Relaxed structures: PdNiGaAs

Films of PdNiGaAs with (010) faces were cut to different thicknesses. Each has the bulk's composition, and bare surfaces. Indices refer to the conventional cell of the ordered crystal (Pmn21). The in-plane lattice was held at the bulk's, and all atoms relaxed.

PdNiGaAs (Pmn21), relaxed in r2SCAN+rVV10:
{"group": "Pmn2_1", "cell": {"a": 3.463, "b": 5.635, "c": 6.036}, "sites": [["As", "2a", 0, 0.4164, 0.0847], ["Ga", "2a", 0, 0.9559, 0.4097], ["Ni", "2a", 0, 0.7341, 0.8145], ["Pd", "2a", 0, 0.2591, 0.691]]}

The (010) surface of PdNiGaAs (Pmn21), 5.6 Å film, relaxed in r2SCAN:
8
Lattice="6.0635 0 0 0 3.4758 0 0 0 17.6915" pbc="T T F"
As 2.464 1.738 6.539
Pd 4.917 1.738 7.327
Ni 1.23 0 7.476
Ga 3.516 0 8.49
Ga 0.484 1.738 9.202
Ni 4.262 1.738 10.216
Pd 1.886 0 10.365
As 5.495 0 11.153

The (010) surface of PdNiGaAs (Pmn21), 5.6 Å film, relaxed in PBEsol:
8
Lattice="6.0085 0 0 0 3.4544 0 0 0 17.6915" pbc="T T F"
As 2.431 1.727 6.56
Pd 4.895 1.727 7.32
Ni 1.182 0 7.477
Ga 3.509 0 8.496
Ga 0.505 1.727 9.196
Ni 4.186 1.727 10.215
Pd 1.891 0 10.372
As 5.435 0 11.131

The (010) surface of PdNiGaAs (Pmn21), 5.6 Å film, relaxed in r2SCAN+rVV10:
8
Lattice="6.0357 0 0 0 3.4635 0 0 0 17.6915" pbc="T T F"
As 2.447 1.732 6.543
Pd 4.91 1.732 7.326
Ni 1.211 0 7.483
Ga 3.504 0 8.482
Ga 0.486 1.732 9.209
Ni 4.229 1.732 10.208
Pd 1.892 0 10.365
As 5.465 0 11.149

The (010) surface of PdNiGaAs (Pmn21), 11.3 Å film, relaxed in r2SCAN:
16
Lattice="6.0635 0 0 0 3.4758 0 0 0 23.3314" pbc="T T F"
As 2.452 1.738 6.52
Pd 4.901 1.738 7.282
Ni 1.261 0 7.478
Ga 3.609 0 8.498
Ga 0.455 1.738 9.107
Pd 1.896 0 10.286
Ni 4.134 1.738 10.378
As 5.548 0 11.155
As 2.516 1.738 12.176
Ni 1.102 0 12.953
Pd 4.927 1.738 13.046
Ga 3.486 0 14.224
Ga 0.577 1.738 14.834
Ni 4.293 1.738 15.853
Pd 1.869 0 16.05
As 5.483 0 16.812

The (010) surface of PdNiGaAs (Pmn21), 11.3 Å film, relaxed in PBEsol:
16
Lattice="6.0085 0 0 0 3.4544 0 0 0 23.3314" pbc="T T F"
As 2.426 1.727 6.562
Pd 4.876 1.727 7.282
Ni 1.211 0 7.497
Ga 3.594 0 8.516
Ga 0.46 1.727 9.122
Pd 1.893 0 10.313
Ni 4.083 1.727 10.369
As 5.492 0 11.16
As 2.488 1.727 12.171
Ni 1.078 0 12.962
Pd 4.897 1.727 13.018
Ga 3.464 0 14.209
Ga 0.59 1.727 14.816
Ni 4.215 1.727 15.834
Pd 1.872 0 16.049
As 5.431 0 16.769

The (010) surface of PdNiGaAs (Pmn21), 11.3 Å film, relaxed in r2SCAN+rVV10:
16
Lattice="6.0357 0 0 0 3.4635 0 0 0 23.3314" pbc="T T F"
As 2.438 1.732 6.535
Pd 4.89 1.732 7.288
Ni 1.243 0 7.495
Ga 3.596 0 8.503
Ga 0.45 1.732 9.124
Pd 1.893 0 10.294
Ni 4.112 1.732 10.375
As 5.522 0 11.155
As 2.504 1.732 12.177
Ni 1.094 0 12.956
Pd 4.911 1.732 13.037
Ga 3.467 0 14.208
Ga 0.578 1.732 14.829
Ni 4.261 1.732 15.837
Pd 1.872 0 16.043
As 5.456 0 16.796

The (010) surface of PdNiGaAs (Pmn21), 16.9 Å film, relaxed in r2SCAN:
24
Lattice="6.0635 0 0 0 3.4758 0 0 0 28.9712" pbc="T T F"
As 2.473 1.738 6.493
Pd 4.893 1.738 7.297
Ni 1.294 0 7.467
Ga 3.598 0 8.502
Ga 0.487 1.738 9.084
Pd 1.897 0 10.294
Ni 4.137 1.738 10.371
As 5.549 0 11.154
As 2.503 1.738 12.136
Ni 1.105 0 12.986
Pd 4.887 1.738 13.034
Ga 3.559 0 14.23
Ga 0.527 1.738 14.741
Pd 1.855 0 15.937
Ni 4.136 1.738 15.985
As 5.535 0 16.835
As 2.517 1.738 17.817
Ni 1.106 0 18.6
Pd 4.929 1.738 18.677
Ga 3.519 0 19.887
Ga 0.566 1.738 20.469
Ni 4.326 1.738 21.505
Pd 1.861 0 21.674
As 5.505 0 22.479

The (010) surface of PdNiGaAs (Pmn21), 16.9 Å film, relaxed in PBEsol:
24
Lattice="6.0085 0 0 0 3.4544 0 0 0 28.9712" pbc="T T F"
As 2.444 1.727 6.54
Pd 4.871 1.727 7.298
Ni 1.234 0 7.486
Ga 3.581 0 8.52
Ga 0.489 1.727 9.104
Pd 1.894 0 10.325
Ni 4.085 1.727 10.37
As 5.496 0 11.161
As 2.477 1.727 12.149
Ni 1.083 0 12.999
Pd 4.862 1.727 13.009
Ga 3.535 0 14.225
Ga 0.531 1.727 14.746
Pd 1.858 0 15.962
Ni 4.087 1.727 15.972
As 5.481 0 16.822
As 2.492 1.727 17.81
Ni 1.081 0 18.602
Pd 4.898 1.727 18.646
Ga 3.493 0 19.867
Ga 0.576 1.727 20.452
Ni 4.238 1.727 21.485
Pd 1.866 0 21.673
As 5.449 0 22.431

The (010) surface of PdNiGaAs (Pmn21), 16.9 Å film, relaxed in r2SCAN+rVV10:
24
Lattice="6.0357 0 0 0 3.4635 0 0 0 28.9712" pbc="T T F"
As 2.458 1.732 6.518
Pd 4.882 1.732 7.311
Ni 1.276 0 7.494
Ga 3.587 0 8.518
Ga 0.48 1.732 9.111
Pd 1.895 0 10.311
Ni 4.115 1.732 10.379
As 5.524 0 11.163
As 2.491 1.732 12.148
Ni 1.097 0 12.999
Pd 4.87 1.732 13.033
Ga 3.539 0 14.223
Ga 0.521 1.732 14.748
Pd 1.853 0 15.938
Ni 4.115 1.732 15.973
As 5.508 0 16.823
As 2.506 1.732 17.808
Ni 1.097 0 18.592
Pd 4.913 1.732 18.66
Ga 3.497 0 19.86
Ga 0.569 1.732 20.453
Ni 4.294 1.732 21.477
Pd 1.864 0 21.66
As 5.476 0 22.453
